Crystal record: K6Au4BrCl (I4/mmm)

This crystal was derived from Cs3Au2Br (P4/mmm) by replacing 50% of the Br by Cl in an ordered pattern, then replacing Cs by K.

The geometry is from r2SCAN (our DFT code, 500 eV cutoff) under symmetry constraints. Single-point runs followed with G0W0@r2SCAN (VASP). Values from PBEsol (our DFT code) follow a separate relaxation.

Computing times, on virtual CPUs of a shared AMD EPYC server
Method | k-points | One run
r2SCAN (our DFT code) | 5×5×5 | 83 s on 1 CPU
PBEsol (our DFT code) | 5×5×5 | 40 s on 1 CPU
r2SCAN+SOC (our DFT code) | 5×5×5 | 2.8 min on 2 CPUs
DD-RSH-CAM (VASP) | 3×3×3 | not given
HSE06 (our DFT code) | 3×3×3 | 50 s on 2 CPUs
G0W0@r2SCAN (VASP) | 2×2×2 | not given
evGW@r2SCAN (VASP) | 2×2×2 | not given
One run is the wall time to compute the 12-atom cell from scratch, at fixed geometry with those k-points, plus any analysis of its bands, orbitals and charges, which differs between methods. One run of DD-RSH-CAM (VASP) leaves out the run for its permittivity. Semilocal runs correct the energies, forces and stresses of HSE06 (our DFT code) for a coarse k-mesh, and a single run's time leaves them out.

The G0W0@r2SCAN gap is rough, as its basis and k-mesh aren't fully converged. The formation energy's elemental references include the Br2 molecule.

The crystal is tetragonal (I4/mmm). Its primitive cell in extended XYZ format, in Å:
12
Lattice="-3.8936 3.8936 0 -3.8936 -3.8936 0 3.8936 0 11.8698" pbc="T T T"
Cl -1.947 -1.947 5.935
Br -1.947 1.947 5.935
K 0 0 0
K -3.894 0 0
K 0 0 4.032
K -3.894 0 4.032
K 0 0 7.838
K -3.894 0 7.838
Au -1.947 -1.947 1.956
Au -1.947 1.947 1.953
Au -1.947 -1.947 9.914
Au -1.947 1.947 9.917

Property | Method and value
Band gap (eV) | r2SCAN gives 0.60, G0W0@r2SCAN gives 1.39, PBEsol gives 0.15
Formation energy (eV/atom) | r2SCAN gives −0.895, PBEsol gives −0.690
Volume per atom (Å³) | r2SCAN gives 29.99, PBEsol gives 28.88
Harmonic-mean electron mass (m_e) | r2SCAN gives 0.314

In r2SCAN the gap is indirect; the valence edge is mainly Au s; the conduction edge is mainly K s. evGW@r2SCAN tends to overestimate gaps. The self-consistent evGW@r2SCAN in the program VASP gives a band gap of 1.61 eV. BEEF-vdW in the program VASP disagrees on the volume per atom, giving 33.46 Å³.

At 0 K, r2SCAN finds no imaginary vibration at the zone centre, though PBEsol finds a vibration that is very soft or unstable.